Relaxed structures: CsH2PO4

In CsH2PO4, a fraction x of the P atoms was replaced by As. Every composition used one cell of 16 atoms with 2 of these sites, and the atoms and the lattice relaxed.

Cs2H4AsPO8 (Pm), unstable to distortion according to a learned potential, relaxed in r2SCAN:
{"group": "Pm", "cell": {"a": 5.008, "b": 6.375, "c": 7.885, "beta": 107.25}, "sites": [["As", "1a", 0.4732, 0, 0.7659], ["Cs", "1a", 0.0226, 0, 0.2611], ["Cs", "1b", 0.9837, 0.5, 0.7367], ["H", "1a", 0.8119, 0, 0.6273], ["H", "1b", 0.1724, 0.5, 0.352], ["H", "2c", 0.5086, 0.2596, 0.0063], ["O", "1a", 0.1305, 0, 0.6799], ["O", "1a", 0.6024, 0, 0.5856], ["O", "1b", 0.3807, 0.5, 0.3917], ["O", "1b", 0.8374, 0.5, 0.3256], ["O", "2c", 0.4197, 0.3011, 0.1265], ["O", "2c", 0.6011, 0.2182, 0.885], ["P", "1b", 0.5266, 0.5, 0.2386]]}

Cs2H4AsPO8 (Pm), unstable to distortion according to a learned potential, relaxed in PBEsol:
{"group": "Pm", "cell": {"a": 4.99, "b": 6.351, "c": 7.928, "beta": 106.51}, "sites": [["As", "1b", 0.2999, 0.5, 0.7666], ["Cs", "1a", 0.772, 0, 0.7331], ["Cs", "1b", 0.2221, 0.5, 0.2628], ["H", "1a", 0.1752, 0, 0.3471], ["H", "1b", 0.8207, 0.5, 0.6361], ["H", "2c", 0.4988, 0.2405, 0.0068], ["O", "1a", 0.4779, 0, 0.3313], ["O", "1a", 0.9956, 0, 0.3855], ["O", "1b", 0.5518, 0.5, 0.6677], ["O", "1b", 0.998, 0.5, 0.5932], ["O", "2c", 0.291, 0.2791, 0.8871], ["O", "2c", 0.7015, 0.201, 0.1254], ["P", "1a", 0.7042, 0, 0.238]]}

CsH2AsO4 (P21/m), unstable to distortion according to a learned potential, relaxed in r2SCAN:
{"group": "P2_1/m", "cell": {"a": 5.113, "b": 6.429, "c": 7.908, "beta": 106.78}, "sites": [["As", "2e", 0.4753, 0.25, 0.76], ["Cs", "2e", 0.0146, 0.25, 0.2589], ["H", "2b", 0.5, 0, 0], ["H", "2e", 0.178, 0.75, 0.3696], ["O", "2e", 0.1416, 0.25, 0.6693], ["O", "2e", 0.3818, 0.75, 0.4135], ["O", "4f", 0.4045, 0.5339, 0.1195]]}

CsH2AsO4 (P21/m), unstable to distortion according to a learned potential, relaxed in PBEsol:
{"group": "P2_1/m", "cell": {"a": 5.095, "b": 6.428, "c": 7.986, "beta": 106.79}, "sites": [["As", "2e", 0.294, 0.75, 0.7622], ["Cs", "2e", 0.2226, 0.75, 0.2624], ["H", "2b", 0.5, 0, 0], ["H", "2e", 0.1834, 0.25, 0.3603], ["O", "2e", 0.012, 0.25, 0.404], ["O", "2e", 0.4649, 0.25, 0.3405], ["O", "4f", 0.2917, 0.532, 0.8839]]}
